Relaxed structures: WMo2ReS8

A uniaxial stress strained WMo2ReS8 along [100]. Positive strain is tensile. Indices refer to the conventional cell of the ordered crystal (Pmm2). The atoms and the rest of the lattice relaxed, so that the only stress is the imposed one.

WMo2ReS8 (Pmm2), +1% uniaxial strain along [100], relaxed in r2SCAN+D3(BJ) (VASP):
{"group": "Pmm2", "cell": {"a": 3.196, "b": 12.273, "c": 5.491}, "sites": [["Mo", "1a", 0, 0, 0.3336], ["Mo", "1d", 0.5, 0.5, 0.1824], ["Re", "1b", 0, 0.5, 0.6493], ["S", "2g", 0, 0.1265, 0.6689], ["S", "2g", 0, 0.3706, 0.3314], ["S", "2h", 0.5, 0.1266, 0.1677], ["S", "2h", 0.5, 0.3788, 0.8315], ["W", "1c", 0.5, 0, 0.8356]]}

WMo2ReS8 (Pmm2), +1% uniaxial strain along [100], relaxed in PBE+D3(BJ) (VASP):
{"group": "Pmm2", "cell": {"a": 3.166, "b": 12.041, "c": 5.446}, "sites": [["Mo", "1a", 0, 0, 0.3339], ["Mo", "1d", 0.5, 0.5, 0.1832], ["Re", "1b", 0, 0.5, 0.6479], ["S", "2g", 0, 0.1304, 0.6685], ["S", "2g", 0, 0.3656, 0.3305], ["S", "2h", 0.5, 0.1304, 0.1683], ["S", "2h", 0.5, 0.3748, 0.8325], ["W", "1c", 0.5, 0, 0.8354]]}

WMo2ReS8 (Pmm2), +2% uniaxial strain along [100], relaxed in r2SCAN+D3(BJ) (VASP):
{"group": "Pmm2", "cell": {"a": 3.228, "b": 12.243, "c": 5.479}, "sites": [["Mo", "1a", 0, 0, 0.334], ["Mo", "1d", 0.5, 0.5, 0.1803], ["Re", "1b", 0, 0.5, 0.6514], ["S", "2g", 0, 0.1264, 0.67], ["S", "2g", 0, 0.3715, 0.3308], ["S", "2h", 0.5, 0.1266, 0.1687], ["S", "2h", 0.5, 0.3789, 0.8298], ["W", "1c", 0.5, 0, 0.8358]]}

WMo2ReS8 (Pmm2), +2% uniaxial strain along [100], relaxed in PBE+D3(BJ) (VASP):
{"group": "Pmm2", "cell": {"a": 3.198, "b": 12.013, "c": 5.435}, "sites": [["Mo", "1a", 0, 0, 0.3344], ["Mo", "1d", 0.5, 0.5, 0.1819], ["Re", "1b", 0, 0.5, 0.6488], ["S", "2g", 0, 0.1303, 0.6697], ["S", "2g", 0, 0.3662, 0.3295], ["S", "2h", 0.5, 0.1303, 0.1694], ["S", "2h", 0.5, 0.3749, 0.8309], ["W", "1c", 0.5, 0, 0.8358]]}

WMo2ReS8 (Pmm2), +3% uniaxial strain along [100], relaxed in r2SCAN+D3(BJ) (VASP):
{"group": "Pmm2", "cell": {"a": 3.259, "b": 12.218, "c": 5.464}, "sites": [["Mo", "1a", 0, 0, 0.3345], ["Mo", "1d", 0.5, 0.5, 0.1781], ["Re", "1b", 0, 0.5, 0.6534], ["S", "2g", 0, 0.1263, 0.6712], ["S", "2g", 0, 0.3722, 0.33], ["S", "2h", 0.5, 0.1266, 0.1698], ["S", "2h", 0.5, 0.3791, 0.8279], ["W", "1c", 0.5, 0, 0.8363]]}

WMo2ReS8 (Pmm2), +3% uniaxial strain along [100], relaxed in PBE+D3(BJ) (VASP):
{"group": "Pmm2", "cell": {"a": 3.229, "b": 11.987, "c": 5.424}, "sites": [["Mo", "1a", 0, 0, 0.3349], ["Mo", "1d", 0.5, 0.5, 0.1802], ["Re", "1b", 0, 0.5, 0.6501], ["S", "2g", 0, 0.1302, 0.671], ["S", "2g", 0, 0.3669, 0.3285], ["S", "2h", 0.5, 0.1302, 0.1706], ["S", "2h", 0.5, 0.3752, 0.8292], ["W", "1c", 0.5, 0, 0.8362]]}

WMo2ReS8 (Pmm2), +3% uniaxial strain along [100], other dimensions held, relaxed in r2SCAN+D3(BJ) (VASP):
{"group": "Pmm2", "cell": {"a": 3.259, "b": 12.309, "c": 5.503}, "sites": [["Mo", "1a", 0, 0, 0.3343], ["Mo", "1d", 0.5, 0.5, 0.1782], ["Re", "1b", 0, 0.5, 0.6535], ["S", "2g", 0, 0.1252, 0.6707], ["S", "2g", 0, 0.3736, 0.3308], ["S", "2h", 0.5, 0.1254, 0.1691], ["S", "2h", 0.5, 0.3803, 0.8283], ["W", "1c", 0.5, 0, 0.8361]]}

WMo2ReS8 (Pmm2), +3% uniaxial strain along [100], other dimensions held, relaxed in PBE+D3(BJ) (VASP):
{"group": "Pmm2", "cell": {"a": 3.229, "b": 12.067, "c": 5.458}, "sites": [["Mo", "1a", 0, 0, 0.3345], ["Mo", "1d", 0.5, 0.5, 0.1806], ["Re", "1b", 0, 0.5, 0.6504], ["S", "2g", 0, 0.1291, 0.6703], ["S", "2g", 0, 0.3682, 0.3295], ["S", "2h", 0.5, 0.1292, 0.1698], ["S", "2h", 0.5, 0.3764, 0.8298], ["W", "1c", 0.5, 0, 0.836]]}
